Relaxed structures: Mg2SnGeO4

In Mg2SnGeO4, every Ge atom was replaced by Zn or Cd. Each began in the structure of Mg2SnGeO4, and the atoms and the lattice relaxed within its symmetry.

Mg2SnGeO4 (Cm), unstable to distortion according to a learned potential, relaxed in PBEsol (VASP):
{"group": "Cm", "cell": {"a": 4.356, "b": 4.284, "c": 10.951, "beta": 91.27}, "sites": [["Ge", "2a", 0.3016, 0, 0.7552], ["Mg", "2a", 0.406, 0.5, 0.3012], ["Mg", "2a", 0.4167, 0, 0.4867], ["O", "2a", 0.3829, 0, 0.937], ["O", "2a", 0.3858, 0.5, 0.8086], ["O", "2a", 0.4046, 0, 0.2951], ["O", "2a", 0.4153, 0.5, 0.4895], ["Sn", "2a", 0.3702, 0.5, 0.0098]]}

Mg2SnCdO4 (Cm), held on the lattice of Mg2SnGeO4, relaxed in PBEsol (VASP):
{"group": "Cm", "cell": {"a": 4.357, "b": 4.284, "c": 10.952, "beta": 91.23}, "sites": [["Cd", "2a", 0.1363, 0, 0.748], ["Mg", "2a", 0.0819, 0, 0.3144], ["Mg", "2a", 0.1013, 0.5, 0.5158], ["O", "2a", 0.0697, 0.5, 0.2918], ["O", "2a", 0.0986, 0, 0.495], ["O", "2a", 0.1338, 0.5, 0.7021], ["O", "2a", 0.2669, 0, 0.9629], ["Sn", "2a", 0.1945, 0.5, 0.0531]]}
